Crystal record: CaPdP (Pmc21)

This crystal was modelled from CaPtP (Pmc21) by replacing Pt by Pd.

How was it computed?
Structure relaxed by r2SCAN in our DFT code. Relaxed separately: PBEsol (our DFT code) and the machine-learned potential PET-OMat-S.

Computing times, on virtual CPUs of a shared AMD EPYC server
Method | k-points | One run
r2SCAN (our DFT code) | 7×4×5 | 1.8 min on 1 CPU
r2SCAN (VASP) | 7×4×5 | not given
PBEsol (our DFT code) | 7×4×5 | 79 s on 1 CPU
r2SCAN (our DFT code, second run) | 7×4×5 | 72 s on 1 CPU
HSE06 (our DFT code) | 7×4×5 | 71 s on 6 CPUs
HSE03 (our DFT code) | 7×4×5 | 71 s on 6 CPUs
PET-OMat-S | n/a | under 1 s on 1 CPU
PBEsol+DMFT (w2dynamics) | 8×6×4 | not given
One run is the wall time to compute the 12-atom cell from scratch, at fixed geometry with those k-points, plus any analysis of its bands, orbitals and charges, which differs between methods. DMFT's k-points and times are for primitive cells, which can have fewer atoms, and one run covers its bands and all the iterations of its loop.

The formation energy's elemental references include orthorhombic P.

Where are the atoms?
Orthorhombic, Pmc21 (No. 26), with a = 4.287 Å, b = 8.370 Å, c = 6.625 Å
P 2b (1/2, 0.120, 0.683), 2b (1/2, 0.426, 0.259)
Ca 2a (0, 0.085, 0.997), 2a (0, 0.625, 0.064)
Pd 2b (1/2, 0.157, 0.314), 2b (1/2, 0.665, 0.434)

What does the calculation predict?
Property | Method and value
Formation energy (eV/atom) | r2SCAN gives −1.136, PBEsol gives −1.060, PET-OMat-S gives −1.014
Volume per atom (Å³) | r2SCAN gives 19.81, PBEsol gives 19.33, PET-OMat-S gives 20.20
Bulk modulus (GPa) | PET-OMat-S gives 79

It has no band gap in r2SCAN. Dynamical mean-field theory (PBEsol+DMFT in w2dynamics; U = 5.1 eV and J = 0.7 eV on Pd d; a static U of 2 eV on P p) describes the paramagnet at 600 K. Such results depend on U and J, and some true Mott insulators stay metals. The paramagnet is a semimetal, or has a gap too narrow to survive at this temperature. It has no large unscreened d moment.

What is known of its stability?
At 0 K, PET-OMat-S finds no imaginary vibration in a supercell of 48 atoms.